Relaxed structures: Ti2C

In Ti2C, every Ti atom was replaced by V, Nb or Mo. Each began in the structure of Ti2C, and the atoms and the lattice relaxed within its symmetry.

Mo2C (Fd-3m), relaxed in PBEsol (VASP):
{"group": "Fd-3m", "origin": 2, "cell": {"a": 8.35}, "sites": [["C", "16d", 0, 0, 0.5], ["Mo", "32e", 0.0024, 0.0024, 0.2476]]}

Mo2C (Fd-3m), held on the lattice of Ti2C, relaxed in PBEsol (VASP):
{"group": "Fd-3m", "origin": 2, "cell": {"a": 8.55}, "sites": [["C", "16d", 0, 0, 0.5], ["Mo", "32e", 0.0001, 0.0001, 0.2499]]}
